Computed properties of Sc6GaAlN8 (P3m1)

This crystal was modelled from In6GaAlN8 (P3m1; itself made from In3GaN4 by substitution) by replacing In by Sc.

How was it computed?
We optimised the atoms and lattice with plane-wave PBEsol in VASP, keeping the symmetry.

Computing times, on virtual CPUs of a shared server
Method | k-points | One run
PBEsol (VASP) | 5×5×5 | 6.1 min on 1 CPU
One run is the wall time to compute the 16-atom cell from scratch, at fixed geometry with those k-points, plus any analysis of its bands, orbitals and charges, which differs between methods.

The cell's proportions changed by 31% as it relaxed.

Where are the atoms?
{"space_group": "P3m1 (No. 156)", "abc_angstrom": [7.215, 7.215, 4.451], "angles": [90, 90, 120], "sites": [["N", "3d", 0.3143, 0.1571, 0.9353], ["N", "1b", 0.3333, 0.6667, 0.9341], ["N", "1a", 0, 0, 0.4215], ["N", "3d", 0.0104, 0.5052, 0.4365], ["Al", "1a", 0, 0, 0.9532], ["Ga", "1b", 0.3333, 0.6667, 0.4402], ["Sc", "3d", 0.3249, 0.1624, 0.4398], ["Sc", "3d", 0.0071, 0.5035, 0.9388]]}

Sc has 5 N at 2.03 to 2.25 Å; Al has 5 N at 1.97 to 2.37 Å; Ga has 5 N at 2.02 to 2.25 Å.

What does the calculation predict?
Property | PBEsol
Band gap (eV) | 0.80
Formation energy (eV/atom) | −1.634
Volume per atom (Å³) | 12.54
Harmonic-mean electron mass (m_e) | 0.517
Harmonic-mean hole mass (m_e) | 0.36

In PBEsol the gap is indirect; the valence edge is mainly N p; the conduction edge is mainly Sc d.

What is known of its stability?
The machine-learned potential MACE-MPA-0 relaxes the crystal into a higher symmetry, or very nearly so.